Relaxed structures: Ga2PAs

One point defect at a time was put into Ga2PAs: P vacancy; As-on-P antisite; Ga vacancy (next to 1 As and 3 P). The perfect cell has 28 atoms. Its lattice was held, and the atoms relaxed.

A neutral P vacancy in Ga2PAs (R3m), 28-atom cell, relaxed in PBE (Quantum ESPRESSO):
{"group": "R3", "cell": {"a": 10.529, "c": 19.507}, "sites": [["As", "3a", 0, 0, 0.0202], ["As", "9b", 0.045, 0.8202, 0.6801], ["As", "9b", 0.1442, 0.4319, 0.0215], ["Ga", "3a", 0, 0, 0.1467], ["Ga", "3a", 0, 0, 0.6072], ["Ga", "9b", 0.0452, 0.8053, 0.3088], ["Ga", "9b", 0.0454, 0.8114, 0.8097], ["Ga", "9b", 0.1411, 0.4263, 0.1502], ["Ga", "9b", 0.1435, 0.427, 0.6433], ["P", "9b", 0.0441, 0.8061, 0.1856], ["P", "9b", 0.143, 0.4307, 0.5201]]}

A neutral As-on-P antisite in Ga2PAs (R3m), 28-atom cell, relaxed in PBE (Quantum ESPRESSO):
{"group": "R3", "cell": {"a": 10.529, "c": 19.507}, "sites": [["As", "3a", 0, 0, 0.018], ["As", "3a", 0, 0, 0.5177], ["As", "9b", 0.0481, 0.8086, 0.6852], ["As", "9b", 0.1423, 0.4274, 0.0175], ["Ga", "3a", 0, 0, 0.1455], ["Ga", "3a", 0, 0, 0.6438], ["Ga", "9b", 0.0465, 0.8082, 0.8122], ["Ga", "9b", 0.0482, 0.8099, 0.3071], ["Ga", "9b", 0.1377, 0.4218, 0.1444], ["Ga", "9b", 0.1433, 0.429, 0.6397], ["P", "9b", 0.0465, 0.81, 0.1848], ["P", "9b", 0.143, 0.4303, 0.5175]]}

A neutral Ga vacancy (next to 1 As and 3 P) in Ga2PAs (R3m), 28-atom cell, spin-polarized, relaxed in PBE (Quantum ESPRESSO):
{"group": "R3", "cell": {"a": 10.529, "c": 19.507}, "sites": [["As", "3a", 0, 0, 0.889], ["As", "9b", 0.0481, 0.8091, 0.5417], ["As", "9b", 0.143, 0.4297, 0.8752], ["Ga", "3a", 0, 0, 0.4962], ["Ga", "9b", 0.0441, 0.8031, 0.6707], ["Ga", "9b", 0.047, 0.8099, 0.1591], ["Ga", "9b", 0.144, 0.4249, 0.0041], ["Ga", "9b", 0.1482, 0.4366, 0.4988], ["P", "3a", 0, 0, 0.3745], ["P", "9b", 0.0457, 0.8154, 0.0377], ["P", "9b", 0.1413, 0.4306, 0.3752]]}
